Relaxed structures: KNa2POS3

Biaxial strain was applied to KNa2POS3 in the (001) plane. Positive strain is tensile. Indices refer to the conventional cell of the ordered crystal (Cm). The atoms and the rest of the lattice relaxed, so that the only stress is the imposed one.

KNa2POS3 (Cm), +1.5% biaxial strain in the (001) plane, relaxed in r2SCAN:
{"group": "Cm", "cell": {"a": 7.864, "b": 9.7, "c": 5.729, "beta": 125.8}, "sites": [["K", "2a", 0.4946, 0.5, 0.0025], ["Na", "4b", 0.4601, 0.2196, 0.5211], ["O", "2a", 0.0212, 0.5, 0.7181], ["P", "2a", 0.0116, 0.5, 0.9775], ["S", "2a", 0.3067, 0.5, 0.3554], ["S", "4b", 0.3582, 0.1752, 0.9659]]}

KNa2POS3 (Cm), +1.5% biaxial strain in the (001) plane, relaxed in PBEsol:
{"group": "Cm", "cell": {"a": 7.761, "b": 9.647, "c": 5.75, "beta": 125.46}, "sites": [["K", "2a", 0.013, 0, 0.0099], ["Na", "4b", 0.0409, 0.281, 0.4809], ["O", "2a", 0.4745, 0, 0.2773], ["P", "2a", 0.4867, 0, 0.0193], ["S", "2a", 0.1888, 0, 0.6435], ["S", "4b", 0.1424, 0.3239, 0.0303]]}

KNa2POS3 (Cm), +3% biaxial strain in the (001) plane, relaxed in r2SCAN:
{"group": "Cm", "cell": {"a": 7.981, "b": 9.843, "c": 5.676, "beta": 128.1}, "sites": [["K", "2a", 0.0262, 0, 0.0337], ["Na", "4b", 0.4531, 0.2246, 0.5254], ["O", "2a", 0.4878, 0, 0.6835], ["P", "2a", 0.0056, 0.5, 0.968], ["S", "2a", 0.3156, 0.5, 0.3479], ["S", "4b", 0.3645, 0.175, 0.9718]]}

KNa2POS3 (Cm), +3% biaxial strain in the (001) plane, relaxed in PBEsol:
{"group": "Cm", "cell": {"a": 7.877, "b": 9.79, "c": 5.732, "beta": 127.3}, "sites": [["K", "2a", 0.4998, 0.5, 0.0036], ["Na", "4b", 0.4535, 0.2218, 0.5216], ["O", "2a", 0.0069, 0.5, 0.7037], ["P", "2a", 0.0113, 0.5, 0.9761], ["S", "2a", 0.3191, 0.5, 0.3547], ["S", "4b", 0.3632, 0.1751, 0.9732]]}

KNa2POS3 (Cm), +4.5% biaxial strain in the (001) plane, relaxed in r2SCAN:
{"group": "Cm", "cell": {"a": 8.097, "b": 9.987, "c": 5.648, "beta": 129.34}, "sites": [["K", "2a", 0.041, 0, 0.0493], ["Na", "4b", 0.4518, 0.2266, 0.5295], ["O", "2a", 0.4689, 0, 0.6641], ["P", "2a", 0.0018, 0.5, 0.9627], ["S", "2a", 0.3179, 0.5, 0.3413], ["S", "4b", 0.3686, 0.1738, 0.9756]]}

KNa2POS3 (Cm), +4.5% biaxial strain in the (001) plane, relaxed in PBEsol:
{"group": "Cm", "cell": {"a": 7.996, "b": 9.932, "c": 5.687, "beta": 129.76}, "sites": [["K", "2a", 0.0364, 0, 0.0354], ["Na", "4b", 0.4466, 0.2273, 0.5279], ["O", "2a", 0.4649, 0, 0.6626], ["P", "2a", 0.0035, 0.5, 0.965], ["S", "2a", 0.3279, 0.5, 0.3408], ["S", "4b", 0.3722, 0.1753, 0.9841]]}

KNa2POS3 (Cm), +4.5% biaxial strain in the (001) plane, other dimensions held, relaxed in r2SCAN:
{"group": "Cm", "cell": {"a": 8.096, "b": 9.987, "c": 5.832, "beta": 125.48}, "sites": [["K", "2a", 0.0186, 0, 0.0087], ["Na", "4b", 0.0306, 0.284, 0.4737], ["O", "2a", 0.4782, 0, 0.2754], ["P", "2a", 0.4894, 0, 0.0219], ["S", "2a", 0.2024, 0, 0.6521], ["S", "4b", 0.1399, 0.3295, 0.0335]]}

KNa2POS3 (Cm), +4.5% biaxial strain in the (001) plane, other dimensions held, relaxed in PBEsol:
{"group": "Cm", "cell": {"a": 7.991, "b": 9.932, "c": 5.844, "beta": 125.15}, "sites": [["K", "2a", 0.4757, 0.5, 0.9812], ["Na", "4b", 0.4684, 0.2163, 0.5242], ["O", "2a", 0.0249, 0.5, 0.7275], ["P", "2a", 0.0119, 0.5, 0.9808], ["S", "2a", 0.3018, 0.5, 0.3488], ["S", "4b", 0.3597, 0.1715, 0.9704]]}
